Crystal record: Dy2Co3Ga7Ge2 (Cmcm)

The starting structure is that of Tb2Co3Ga9 (Cmcm), with Tb replaced by Dy, and the Ga on one of its sites replaced by Ge.

VASP relaxed the atoms and the lattice in PBE, with PBE PAW potentials (Co, Ga_d, Ge_d, Dy_3), a 520 eV cutoff, Gaussian smearing of 0.1 eV and 4×4×3 k-points along the computed cell's own vectors. The spins are collinear and spin–orbit coupling is left out, so no moment has an orbital part. An atom's moment is the part within a sphere round it, so the atoms' moments needn't add up to the cell's.

Computing times, on virtual CPUs of a shared server
Method | k-points | Work | Runs | Total CPU time
PBE (VASP) | 4×4×3 | 1 cell of 28 atoms, relaxed | 4 | 5.9 h
A total includes any relaxation, mostly from another method's geometry, and further runs for band edges, spin states, other properties or references, whose cells and meshes can differ.

The 4f electrons of Dy are frozen in the core, as in Dy³⁺, so no computed moment includes theirs. By Hund's rules the free ion has 10 μB, from spin and orbit together, and a crystal's field can lower that. The PBE formation energy is against the pure elements, each relaxed by the same method, and has no fitted corrections. In a test on known compounds, such values lay typically 0.05 eV per atom from measured enthalpies, and over 0.18 in one case of ten. It doesn't show whether the crystal is stable against other compounds.

Property | Method and value
Net spin moment of the 28-atom cell, without the 4f electrons of Dy | PBE gives 0.00 μB
Formation energy | PBE gives −0.450 eV/atom
Volume | PBE gives 15.90 Å³ per atom

In PBE the state given has no atom with a moment of 0.1 μB or more, and no gap or one of under 0.1 eV. Its spins started with sizes of 2.5 μB on Co. The crystal was first relaxed from a start with parallel spins, and two other patterns of signs were then tried at that geometry. Both ended with much the same moments as the first. An order that wasn't tried may lie lower. The relaxation kept the symmetry of the atoms and their starting spins. Any distortions of under 0.02 Å were then averaged out.

The crystal is orthorhombic, Cmcm (No. 63), with a = 12.816 Å, b = 7.484 Å, c = 9.283 Å. These and the sites are of the conventional cell, and the computed one has 28 atoms.

Element | Site | Position | Spin moment in PBE, without the 4f electrons of Dy (μB)
Co | 4a | 0, 0, 0 | 0.00
Co | 8e | 0.3324, 0, 0 | 0.00
Ga | 16h | 0.3320, 0.3366, 0.0722 | 0.00
Ga | 8f | 0, 0.3281, 0.0557 | 0.00
Ga | 4c | 0, 0.1081, 3/4 | 0.00
Ge | 8g | 0.3917, 0.0511, 1/4 | 0.00
Dy | 8g | 0.1650, 0.1702, 1/4 | 0.00